Relaxed structures: Sb4SSe3Te2

One point defect at a time was put into Sb4SSe3Te2: Sb vacancy (site 3 of 4); Se-on-Te antisite (site 2 of 2). The perfect cell has 30 atoms. Its lattice was held, and the atoms relaxed.

A neutral Sb vacancy (site 3 of 4) in Sb4SSe3Te2 (P1), 30-atom cell, relaxed in rev-vdW-DF2 (VASP):
29
Lattice="-0.8354 4.1193 7.0844 9.7239 -2.0596 -0.0623 0.8354 8.2385 -7.0844" pbc="T T T"
Sb 8.316 6.236 -5.044
Te 4.162 8.232 -4.289
Se 10.068 4.11 -3.579
Se 10.085 8.237 -3.604
S 6.757 2.238 -2.908
S 6.778 6.168 -2.863
Sb 2.041 4.113 -2.142
Sb 2.071 8.221 -2.107
Sb 7.973 4.065 -1.584
Sb 7.975 8.31 -1.576
Te 3.728 2.039 -0.781
Te 3.711 10.332 -0.792
Te 3.669 6.17 -0.715
Se 9.71 2.112 -0.068
Se 9.718 6.195 -0.081
Se 9.698 10.217 -0.043
Se 6.201 -0.009 0.744
Se 6.143 8.279 0.694
Se 6.092 4.085 0.822
Sb 1.663 10.325 1.348
Sb 1.714 2.057 1.393
Sb 1.484 6.165 1.415
Sb 7.422 1.976 2.155
Sb 7.471 6.174 2.19
Te 3.254 4.153 2.809
Te 3.273 8.227 2.787
Se 9.219 4.131 3.517
S 5.909 1.889 4.202
Sb 1.154 4.143 4.927

A neutral Se-on-Te antisite (site 2 of 2) in Sb4SSe3Te2 (P1), 30-atom cell, relaxed in rev-vdW-DF2 (VASP):
30
Lattice="-0.8354 4.1193 7.0844 9.7239 -2.0596 -0.0623 0.8354 8.2385 -7.0844" pbc="T T T"
Sb 8.348 6.18 -4.973
Te 4.133 8.241 -4.287
Se 10.09 4.134 -3.611
Se 10.054 8.238 -3.617
S 6.769 2.071 -2.825
S 6.761 6.178 -2.821
Sb 2.044 4.123 -2.155
Sb 2.033 8.271 -2.134
Sb 8.005 4.114 -1.492
Sb 7.984 8.249 -1.501
Te 3.71 2.04 -0.786
Te 3.705 6.192 -0.779
Se 3.46 10.3 -0.794
Se 9.622 2.057 -0.085
Se 9.634 6.177 -0.075
Se 9.616 10.3 -0.078
Se 6.154 -0.016 0.719
Se 6.166 4.131 0.727
Se 6.153 8.249 0.725
Sb 1.695 2.058 1.391
Sb 1.679 6.171 1.4
Sb 1.665 10.303 1.354
Sb 7.517 2.052 2.114
Sb 7.525 6.191 2.105
Te 3.297 4.104 2.821
Te 3.292 8.245 2.782
Se 9.232 4.102 3.481
S 5.922 2.053 4.267
Sb 1.186 4.084 4.954
Sb 7.161 4.12 5.594
